Relaxed structures: Y3Pd2Al

In Y3Pd2Al, every Al atom was replaced by Mg or Cd. Each began in the structure of Y3Pd2Al, and the atoms and the lattice relaxed within its symmetry.

Y3Pd2Al (P4/mmm), relaxed in PBEsol (Quantum ESPRESSO):
{"group": "P4/mmm", "cell": {"a": 3.476, "c": 10.667}, "sites": [["Al", "1d", 0.5, 0.5, 0.5], ["Pd", "2h", 0.5, 0.5, 0.1637], ["Y", "1a", 0, 0, 0], ["Y", "2g", 0, 0, 0.3216]]}

Y3Pd2Al (P4/mmm), relaxed in SG4 (VASP):
{"group": "P4/mmm", "cell": {"a": 3.483, "c": 10.67}, "sites": [["Al", "1d", 0.5, 0.5, 0.5], ["Pd", "2h", 0.5, 0.5, 0.1639], ["Y", "1a", 0, 0, 0], ["Y", "2g", 0, 0, 0.3216]]}

Y3Pd2Mg (P4/mmm), relaxed in PBEsol (Quantum ESPRESSO):
{"group": "P4/mmm", "cell": {"a": 3.556, "c": 10.697}, "sites": [["Mg", "1d", 0.5, 0.5, 0.5], ["Pd", "2h", 0.5, 0.5, 0.1589], ["Y", "1a", 0, 0, 0], ["Y", "2g", 0, 0, 0.3082]]}

Y3Pd2Mg (P4/mmm), relaxed in SG4 (VASP):
{"group": "P4/mmm", "cell": {"a": 3.56, "c": 10.733}, "sites": [["Mg", "1d", 0.5, 0.5, 0.5], ["Pd", "2h", 0.5, 0.5, 0.1582], ["Y", "1a", 0, 0, 0], ["Y", "2g", 0, 0, 0.308]]}

Y3Pd2Cd (P4/mmm), relaxed in PBEsol (Quantum ESPRESSO):
{"group": "P4/mmm", "cell": {"a": 3.535, "c": 10.627}, "sites": [["Cd", "1d", 0.5, 0.5, 0.5], ["Pd", "2h", 0.5, 0.5, 0.1605], ["Y", "1a", 0, 0, 0], ["Y", "2g", 0, 0, 0.3145]]}

Y3Pd2Cd (P4/mmm), relaxed in SG4 (VASP):
{"group": "P4/mmm", "cell": {"a": 3.541, "c": 10.636}, "sites": [["Cd", "1d", 0.5, 0.5, 0.5], ["Pd", "2h", 0.5, 0.5, 0.1602], ["Y", "1a", 0, 0, 0], ["Y", "2g", 0, 0, 0.3144]]}

Y3Pd2Mg (P4/mmm), held on the lattice of Y3Pd2Al, relaxed in r2SCAN (our DFT code):
{"group": "P4/mmm", "cell": {"a": 3.515, "c": 10.801}, "sites": [["Mg", "1d", 0.5, 0.5, 0.5], ["Pd", "2h", 0.5, 0.5, 0.159], ["Y", "1a", 0, 0, 0], ["Y", "2g", 0, 0, 0.3094]]}

Y3Pd2Mg (P4/mmm), held on the lattice of Y3Pd2Al, relaxed in PBEsol (Quantum ESPRESSO):
{"group": "P4/mmm", "cell": {"a": 3.477, "c": 10.663}, "sites": [["Mg", "1d", 0.5, 0.5, 0.5], ["Pd", "2h", 0.5, 0.5, 0.1589], ["Y", "1a", 0, 0, 0], ["Y", "2g", 0, 0, 0.3098]]}

Y3Pd2Mg (P4/mmm), held on the lattice of Y3Pd2Al, relaxed in SG4 (VASP):
{"group": "P4/mmm", "cell": {"a": 3.483, "c": 10.669}, "sites": [["Mg", "1d", 0.5, 0.5, 0.5], ["Pd", "2h", 0.5, 0.5, 0.1585], ["Y", "1a", 0, 0, 0], ["Y", "2g", 0, 0, 0.3098]]}
